Relaxed structures: NiCu2Al2

In NiCu2Al2, every Ni atom was replaced by Co, Rh or Pt. Each began in the structure of NiCu2Al2, and the atoms and the lattice relaxed within its symmetry.

CoCu2Al2 (R3m), spin-polarized, relaxed in PBEsol (VASP):
{"group": "R3m", "cell": {"a": 2.671, "c": 30.263}, "sites": [["Al", "3a", 0, 0, 0.4013], ["Al", "3a", 0, 0, 0.5963], ["Co", "3a", 0, 0, 0.2011], ["Cu", "3a", 0, 0, 0.8022], ["Cu", "3a", 0, 0, 0.9991]]}

RhCu2Al2 (R3m), held on the lattice of NiCu2Al2, relaxed in PBEsol (VASP):
{"group": "R3m", "cell": {"a": 2.684, "c": 30.155}, "sites": [["Al", "3a", 0, 0, 0.3999], ["Al", "3a", 0, 0, 0.5998], ["Cu", "3a", 0, 0, 0.7986], ["Cu", "3a", 0, 0, 0.9999], ["Rh", "3a", 0, 0, 0.2018]]}
